Tetragonal Cs2SnI4Cl2 from first principles

Cs2SnI4Cl2 was modelled from Cs2SnI6 (Fm-3m) by replacing 33.3% of the I by Cl in an ordered pattern.

We optimised the atoms and lattice with plane-wave PBE in VASP, keeping the symmetry. We then ran the hybrid B3LYP (VASP) and rSCAN (GPAW) on the result. For comparison we relaxed it with the machine-learned potential PET-OMat-S.

Computing times, on virtual CPUs of a shared server
Method | k-points | One run
PBE (VASP) | 4×4×4 | not given
rSCAN (GPAW) | 4×4×4 | 29 min on 8 CPUs
B3LYP (VASP) | 2×2×2 | not given
PET-OMat-S | n/a | under 1 s on 1 CPU
One run is the wall time to compute the 9-atom cell from scratch, at fixed geometry with those k-points, plus any analysis of its bands, orbitals and charges, which differs between methods.

Spin-orbit coupling is left out of the properties listed below, though the crystal holds I. The formation energy's elemental references include the I2 molecule.

Tetragonal, I4/mmm (No. 139), with a = 8.343 Å, c = 11.572 Å
Sn 2a (0, 0, 0)
Cl 4e (0, 0, 0.2167)
I 8h (0.245, 0.245, 0)
Cs 4d (0, 1/2, 1/4)

Sn has 2 Cl at 2.51 and 4 I at 2.89 Å.

Property | Method and value
Band gap (eV) | PBE gives 0.63, B3LYP gives 1.76, rSCAN gives 0.86
Formation energy (eV/atom) | PBE gives −1.204, PET-OMat-S gives −1.265
Volume per atom (Å³) | PBE gives 44.75, PET-OMat-S gives 44.92
Harmonic-mean electron mass (m_e) | PBE gives 0.402

In PBE the gap is direct; the valence edge is mainly I p; the conduction edge is mainly Sn s and I p.

At 0 K, PET-OMat-S finds a vibration that is very soft or unstable. Its PBE energy of mixing from Cs2SnI6 and Cs2SnCl6 in the Fm-3m structure is +16 meV/atom.